Hexagonal Ti4ZrSiN2 from first principles

Ti4ZrSiN2 was derived from Ti4SnSiN2 (P-6m2) by replacing Sn by Zr.

How was it computed?
The DFT code relaxed the cell in r2SCAN, with the DFT code's soft PAW datasets, plane waves to 500 eV, Gaussian smearing of 0.1 eV. A copy was also relaxed with the hybrid HSE06, PBEsol and the machine-learned potential PET-OMat-S.

Computing times, on virtual CPUs of a shared AMD EPYC server
Method | k-points | One run
r2SCAN | 14×14×3 | 40 s on 1 CPU
PBEsol | 14×14×3 | 23 s on 1 CPU
r2SCAN+SOC | 14×14×3 | 95 s on 1 CPU
HSE06 | 11×11×3 | 46 s on 4 CPUs
PET-OMat-S | n/a | under 1 s on 1 CPU
One run is the wall time to compute the 8-atom cell from scratch, at fixed geometry with those k-points, plus any analysis of its bands, orbitals and charges, which differs between methods.

HSE06 tends to make a metal's bands too wide and its moments too large, so a GGA is often nearer to measurement. The density of states is a broadened average over interpolated bands, and can be 20% or more from the value at the Fermi level itself.

What does the calculation predict?
Property | r2SCAN | HSE06 | PBEsol | PET-OMat-S
Formation energy (eV/atom) | −1.169 | −1.130 | −1.201 | −1.095
Volume per atom (Å³) | 13.63 | 13.46 | 13.32 | 13.76
Bulk modulus (GPa) | n/a | n/a | n/a | 145
Density of states at E_F (states/eV per atom) | 0.63 | 0.49 | 0.69 | n/a
Highest phonon at Γ (cm⁻¹) | n/a | n/a | 596 | 567

It has no band gap in r2SCAN, and the states at the Fermi level are mainly Ti d. It has none in HSE06 either.

What is known of its stability?
At 0 K, r2SCAN finds a vibration that is very soft or unstable.

Where are the atoms?
The crystal is hexagonal (P-6m2). Its primitive cell in fractional coordinates:
a, b, c = 3.007, 3.007, 13.925 Å; α, β, γ = 90°, 90°, 120°
N 0.6667 0.3333 0.2717
N 0.6667 0.3333 0.7283
Si 0.3333 0.6667 0.5
Ti 0 0 0.3565
Ti 0 0 0.6435
Ti 0.3333 0.6667 0.1896
Ti 0.3333 0.6667 0.8104
Zr 0 0 0